Relaxed structures: Hf2ZrTaSi2

In Hf2ZrTaSi2, every Ta atom was replaced by Ti or Mo. Each began in the structure of Hf2ZrTaSi2, and the atoms and the lattice relaxed within its symmetry.

Hf2ZrTaSi2 (Fmm2), relaxed in optB86b-vdW (VASP):
{"group": "Fmm2", "cell": {"a": 5.181, "b": 9.024, "c": 9.193}, "sites": [["Hf", "8c", 0, 0.1596, 0.4994], ["Si", "8b", 0.25, 0.25, 0.2516], ["Ta", "4a", 0, 0, 0.8428], ["Zr", "4a", 0, 0, 0.1553]]}

Hf2ZrTaSi2 (Fmm2), relaxed in TM (VASP):
{"group": "Fmm2", "cell": {"a": 5.157, "b": 9.005, "c": 9.161}, "sites": [["Hf", "8c", 0, 0.16, 0.4994], ["Si", "8b", 0.25, 0.25, 0.2516], ["Ta", "4a", 0, 0, 0.842], ["Zr", "4a", 0, 0, 0.1561]]}

Hf2ZrTaSi2 (Fmm2), relaxed in r2SCAN+SOC (our DFT code):
{"group": "Fmm2", "cell": {"a": 5.179, "b": 9.043, "c": 9.2}, "sites": [["Hf", "8c", 0, 0.1598, 0.4993], ["Si", "8b", 0.25, 0.25, 0.2517], ["Ta", "4a", 0, 0, 0.8422], ["Zr", "4a", 0, 0, 0.1558]]}

Hf2ZrTiSi2 (Fmm2), relaxed in PBEsol (our DFT code):
{"group": "Fmm2", "cell": {"a": 5.119, "b": 9.053, "c": 9.141}, "sites": [["Hf", "8c", 0, 0.1576, 0.4999], ["Si", "8b", 0.25, 0.25, 0.2522], ["Ti", "4a", 0, 0, 0.8425], ["Zr", "4a", 0, 0, 0.1532]]}

Hf2ZrTiSi2 (Fmm2), relaxed in optB86b-vdW (VASP):
{"group": "Fmm2", "cell": {"a": 5.144, "b": 9.101, "c": 9.192}, "sites": [["Hf", "8c", 0, 0.1574, 0.4999], ["Si", "8b", 0.25, 0.25, 0.2522], ["Ti", "4a", 0, 0, 0.8429], ["Zr", "4a", 0, 0, 0.153]]}

Hf2ZrTiSi2 (Fmm2), relaxed in TM (VASP):
{"group": "Fmm2", "cell": {"a": 5.12, "b": 9.092, "c": 9.161}, "sites": [["Hf", "8c", 0, 0.1577, 0.4999], ["Si", "8b", 0.25, 0.25, 0.2521], ["Ti", "4a", 0, 0, 0.842], ["Zr", "4a", 0, 0, 0.1539]]}

Hf2ZrTiSi2 (Fmm2), relaxed in r2SCAN+SOC (our DFT code):
{"group": "Fmm2", "cell": {"a": 5.141, "b": 9.146, "c": 9.199}, "sites": [["Hf", "8c", 0, 0.1574, 0.4997], ["Si", "8b", 0.25, 0.25, 0.252], ["Ti", "4a", 0, 0, 0.843], ["Zr", "4a", 0, 0, 0.1536]]}

Hf2ZrTiSi2 (Fmm2), relaxed in HSE06 (our DFT code):
{"group": "Fmm2", "cell": {"a": 5.134, "b": 9.148, "c": 9.223}, "sites": [["Hf", "8c", 0, 0.157, 0.4994], ["Si", "8b", 0.25, 0.25, 0.2518], ["Ti", "4a", 0, 0, 0.844], ["Zr", "4a", 0, 0, 0.1535]]}

Hf2ZrMoSi2 (Fmm2), relaxed in PBEsol (our DFT code):
{"group": "Fmm2", "cell": {"a": 5.156, "b": 8.793, "c": 9.082}, "sites": [["Hf", "8c", 0, 0.1622, 0.5006], ["Mo", "4a", 0, 0, 0.8394], ["Si", "8b", 0.25, 0.25, 0.2532], ["Zr", "4a", 0, 0, 0.1531]]}

Hf2ZrMoSi2 (Fmm2), relaxed in optB86b-vdW (VASP):
{"group": "Fmm2", "cell": {"a": 5.184, "b": 8.842, "c": 9.13}, "sites": [["Hf", "8c", 0, 0.1622, 0.5005], ["Mo", "4a", 0, 0, 0.84], ["Si", "8b", 0.25, 0.25, 0.253], ["Zr", "4a", 0, 0, 0.1529]]}

Hf2ZrMoSi2 (Fmm2), relaxed in TM (VASP):
{"group": "Fmm2", "cell": {"a": 5.156, "b": 8.838, "c": 9.099}, "sites": [["Hf", "8c", 0, 0.1625, 0.5004], ["Mo", "4a", 0, 0, 0.8392], ["Si", "8b", 0.25, 0.25, 0.2528], ["Zr", "4a", 0, 0, 0.1544]]}

Hf2ZrMoSi2 (Fmm2), relaxed in r2SCAN+SOC (our DFT code):
{"group": "Fmm2", "cell": {"a": 5.179, "b": 8.873, "c": 9.136}, "sites": [["Hf", "8c", 0, 0.1626, 0.5003], ["Mo", "4a", 0, 0, 0.8396], ["Si", "8b", 0.25, 0.25, 0.2528], ["Zr", "4a", 0, 0, 0.1542]]}

Hf2ZrMoSi2 (Fmm2), relaxed in HSE06 (our DFT code):
{"group": "Fmm2", "cell": {"a": 5.176, "b": 8.862, "c": 9.141}, "sites": [["Hf", "8c", 0, 0.1628, 0.5], ["Mo", "4a", 0, 0, 0.8397], ["Si", "8b", 0.25, 0.25, 0.2525], ["Zr", "4a", 0, 0, 0.1553]]}
